Relaxed structures: Cu2HgSnSSe3

The Sn and Hg atoms of Cu2HgSnSSe3 were arranged in different patterns on the sites that they share. All patterns used one cell of 16 atoms with 4 of these sites, and the atoms and the lattice relaxed.

Cu2HgSnSSe3 (Cm), relaxed in vdW-DF2 (VASP):
{"group": "Cm", "cell": {"a": 8.581, "b": 8.593, "c": 7.289, "beta": 125.73}, "sites": [["Cu", "4b", 0.498, 0.2672, 0.0009], ["Hg", "2a", 0.4957, 0, 0.4852], ["S", "2a", 0.097, 0, 0.2111], ["Se", "2a", 0.1104, 0.5, 0.1956], ["Se", "4b", 0.1361, 0.2413, 0.7734], ["Sn", "2a", 0.4977, 0.5, 0.4828]]}

Cu2HgSnSSe3 (Aem2), relaxed in PBEsol (VASP):
{"group": "Aem2", "cell": {"a": 8.103, "b": 8.173, "c": 11.344}, "sites": [["Cu", "8d", 0.252, 0.0136, 0.7488], ["Hg", "4c", 0.0022, 0.25, 0.4973], ["S", "4c", 0.2508, 0.25, 0.6476], ["Se", "4a", 0, 0, 0.355], ["Se", "4b", 0.5, 0, 0.3682], ["Se", "4c", 0.2521, 0.25, 0.153], ["Sn", "4c", 0.4933, 0.25, 0.5179]]}

Cu2HgSnSSe3 (Amm2), relaxed in PBEsol (VASP):
{"group": "Amm2", "cell": {"a": 8.252, "b": 8.072, "c": 11.286}, "sites": [["Cu", "4d", 0, 0.2376, 0.5024], ["Cu", "4e", 0.5, 0.2362, 0.9992], ["Hg", "4c", 0.2443, 0, 0.274], ["S", "2a", 0, 0, 0.4014], ["S", "2b", 0.5, 0, 0.8907], ["Se", "2a", 0, 0, 0.8956], ["Se", "2b", 0.5, 0, 0.4045], ["Se", "8f", 0.2501, 0.2401, 0.1099], ["Sn", "4c", 0.2552, 0, 0.7454]]}

Cu2HgSnSSe3 (Amm2), relaxed in vdW-DF2 (VASP):
{"group": "Amm2", "cell": {"a": 8.69, "b": 8.513, "c": 11.9}, "sites": [["Cu", "4d", 0, 0.2323, 0.5022], ["Cu", "4e", 0.5, 0.2371, 0.9985], ["Hg", "4c", 0.2459, 0, 0.2717], ["S", "2a", 0, 0, 0.4], ["S", "2b", 0.5, 0, 0.8909], ["Se", "2a", 0, 0, 0.895], ["Se", "2b", 0.5, 0, 0.4039], ["Se", "8f", 0.2498, 0.2449, 0.1108], ["Sn", "4c", 0.2547, 0, 0.7478]]}
